Relaxed structures: LiMgIn2

In LiMgIn2, every Mg atom was replaced by Ca, Cu, Ag or Cd. Each began in the structure of LiMgIn2, and the atoms and the lattice relaxed within its symmetry.

LiCdIn2 (F-43m), held on the lattice of LiMgIn2, relaxed in PBEsol (VASP):
{"group": "F-43m", "cell": {"a": 7.052}, "sites": [["Cd", "4d", 0.25, 0.25, 0.75], ["In", "4a", 0, 0, 0], ["In", "4c", 0.25, 0.25, 0.25], ["Li", "4b", 0, 0, 0.5]]}
